Relaxed structures: RhPt5In2

One point defect at a time was put into RhPt5In2: Pt-on-Rh antisite; Rh-on-In antisite; Pt vacancy (site 3 of 3). The perfect cell has 32 atoms. Its lattice was held, and the atoms relaxed.

A neutral Pt-on-Rh antisite in RhPt5In2 (Pbam), 32-atom cell, relaxed in r2SCAN:
{"group": "C2/m", "cell": {"a": 11.347, "b": 7.949, "c": 11.349, "beta": 90.0}, "sites": [["In", "8j", 0.1225, 0.2516, 0.8753], ["In", "8j", 0.1281, 0.2509, 0.3764], ["Pt", "2a", 0, 0, 0], ["Pt", "2c", 0, 0, 0.5], ["Pt", "2d", 0, 0.5, 0.5], ["Pt", "4i", 0.0023, 0.5, 0.2496], ["Pt", "4i", 0.0032, 0, 0.2509], ["Pt", "4i", 0.2473, 0, 0.7496], ["Pt", "4i", 0.248, 0.5, 0.7481], ["Pt", "4i", 0.249, 0.5, 0.9992], ["Pt", "8j", 0.1239, 0.25, 0.6233], ["Pt", "8j", 0.1268, 0.2505, 0.1244], ["Rh", "2b", 0, 0.5, 0], ["Rh", "4i", 0.2497, 0, 0.4998]]}

A neutral Pt-on-Rh antisite in RhPt5In2 (Pbam), 32-atom cell, relaxed in PBEsol:
{"group": "C2/m", "cell": {"a": 11.29, "b": 7.904, "c": 11.287, "beta": 90.0}, "sites": [["In", "8j", 0.1223, 0.2519, 0.8755], ["In", "8j", 0.1284, 0.2507, 0.3767], ["Pt", "2a", 0, 0, 0], ["Pt", "2c", 0, 0, 0.5], ["Pt", "2d", 0, 0.5, 0.5], ["Pt", "4i", 0.0028, 0.5, 0.2498], ["Pt", "4i", 0.0033, 0, 0.2507], ["Pt", "4i", 0.2469, 0, 0.7496], ["Pt", "4i", 0.2477, 0.5, 0.7483], ["Pt", "4i", 0.2493, 0.5, 0.9996], ["Pt", "8j", 0.1235, 0.2501, 0.6238], ["Pt", "8j", 0.127, 0.2505, 0.1248], ["Rh", "2b", 0, 0.5, 0], ["Rh", "4i", 0.2498, 0, 0.4999]]}

A neutral Rh-on-In antisite in RhPt5In2 (Pbam), 32-atom cell, relaxed in r2SCAN:
32
Lattice="-5.6737 0 -3.9743 5.6737 0 -3.9743 0 -11.3487 0" pbc="T T T"
Pt 0.007 -5.668 -7.938
Pt -0.012 -2.799 -7.911
Rh 0.028 -0.036 -7.898
Pt 1.422 -10.012 -5.961
In -1.414 -9.946 -5.961
Pt -1.417 -7.069 -5.961
In 1.456 -7.074 -5.961
In -1.473 -4.263 -5.961
Pt 1.405 -4.206 -5.961
Pt -1.414 -1.4 -5.961
Rh 1.375 -1.403 -5.961
Pt -5.644 -8.532 -3.962
Pt -2.811 -8.508 -3.964
Pt 0.03 -8.532 -3.987
Pt 2.863 -8.508 -3.985
Rh -2.834 -5.662 -3.962
Pt 0.007 -5.668 -3.985
Rh 2.84 -5.662 -3.986
Pt -0.012 -2.799 -4.011
Pt 2.791 -2.824 -4.006
Rh 0.028 -0.036 -4.025
Pt 2.813 -0.029 -4.013
Pt -2.883 -2.824 -3.942
Pt -2.861 -0.029 -3.936
Pt 1.432 -9.958 -1.987
In -1.368 -9.947 -1.987
Pt -1.386 -7.08 -1.987
In 1.454 -7.079 -1.987
In -1.43 -4.263 -1.987
Pt 1.402 -4.259 -1.987
Pt -1.449 -1.402 -1.987
In 1.383 -1.406 -1.987

A neutral Rh-on-In antisite in RhPt5In2 (Pbam), 32-atom cell, relaxed in PBEsol:
32
Lattice="-5.6452 0 -3.952 5.6452 0 -3.952 0 -11.2872 0" pbc="T T T"
Pt 0.007 -5.636 -7.893
Pt -0.015 -2.783 -7.866
Rh 0.028 -0.036 -7.852
Pt 1.417 -9.957 -5.928
In -1.406 -9.894 -5.928
Pt -1.406 -7.037 -5.928
In 1.453 -7.033 -5.928
In -1.47 -4.243 -5.928
Pt 1.393 -4.177 -5.928
Pt -1.407 -1.396 -5.928
Rh 1.367 -1.394 -5.928
Pt 0.034 -8.484 -3.966
Pt 2.853 -8.464 -3.964
Pt 0.007 -5.636 -3.963
Rh 2.826 -5.632 -3.964
Pt -0.015 -2.783 -3.99
Pt 2.772 -2.806 -3.985
Rh 0.028 -0.036 -4.004
Pt 2.797 -0.03 -3.992
Pt -5.611 -8.484 -3.938
Pt -2.792 -8.464 -3.94
Rh -2.819 -5.632 -3.94
Pt -2.874 -2.806 -3.919
Pt -2.848 -0.03 -3.912
In -1.357 -9.896 -1.976
Pt 1.428 -9.898 -1.976
Pt -1.374 -7.047 -1.976
In 1.45 -7.037 -1.976
In -1.426 -4.243 -1.976
Pt 1.391 -4.229 -1.976
Pt -1.448 -1.4 -1.976
In 1.373 -1.395 -1.976

A neutral Pt vacancy (site 3 of 3) in RhPt5In2 (Pbam), 32-atom cell, relaxed in r2SCAN:
31
Lattice="-5.6737 0 -3.9743 5.6737 0 -3.9743 0 -11.3487 0" pbc="T T T"
Rh 0.007 -0.012 -7.936
Pt 1.438 -9.958 -5.961
In -1.388 -9.938 -5.961
Pt -1.343 -7.085 -5.961
In 1.46 -6.878 -5.961
In -1.284 -4.262 -5.961
In 1.379 -1.552 -5.961
Pt -1.39 -1.387 -5.961
Rh -2.823 -5.662 -4.05
Pt -5.625 -8.507 -3.956
Pt -2.811 -8.499 -3.96
Pt 0.049 -8.507 -3.993
Pt 2.863 -8.499 -3.988
Pt -2.884 -2.87 -4.016
Pt -2.851 -0.012 -3.971
Rh 0.007 -0.012 -3.987
Pt 2.823 -0.012 -3.977
Pt 0.018 -5.65 -3.926
Rh 2.851 -5.662 -3.898
Pt -0.037 -2.861 -3.927
Pt 2.789 -2.87 -3.933
In -1.369 -9.942 -1.987
Pt 1.436 -9.943 -1.987
Pt -1.454 -7.088 -1.987
In 1.453 -7.107 -1.987
In -1.649 -4.275 -1.987
Pt 1.414 -4.274 -1.987
Pt -1.489 -1.389 -1.987
In 1.367 -1.392 -1.987
Pt 0.018 -5.65 -0.048
Pt -0.037 -2.861 -0.048

A neutral Pt vacancy (site 3 of 3) in RhPt5In2 (Pbam), 32-atom cell, relaxed in PBEsol:
31
Lattice="-5.6452 0 -3.952 5.6452 0 -3.952 0 -11.2872 0" pbc="T T T"
Rh 0.007 -0.01 -7.889
In -1.379 -9.889 -5.928
Pt 1.437 -9.897 -5.928
Pt -1.334 -7.054 -5.928
In 1.458 -6.831 -5.928
In -1.275 -4.24 -5.928
In 1.366 -1.546 -5.928
Pt -1.392 -1.387 -5.928
Pt 0.055 -8.461 -3.973
Pt 2.855 -8.453 -3.968
Rh -2.805 -5.634 -4.037
Pt -2.876 -2.852 -3.999
Rh 0.007 -0.01 -3.967
Pt 2.81 -0.01 -3.958
Pt -5.59 -8.461 -3.931
Pt -2.791 -8.453 -3.936
Pt 0.015 -5.621 -3.899
Rh 2.84 -5.634 -3.867
Pt 2.769 -2.852 -3.905
Pt -0.046 -2.843 -3.897
Pt -2.836 -0.01 -3.946
In -1.356 -9.892 -1.976
Pt 1.435 -9.884 -1.976
Pt -1.436 -7.056 -1.976
In 1.448 -7.069 -1.976
In -1.654 -4.256 -1.976
Pt 1.398 -4.245 -1.976
Pt -1.485 -1.387 -1.976
In 1.357 -1.377 -1.976
Pt 0.015 -5.621 -0.053
Pt -0.046 -2.843 -0.055
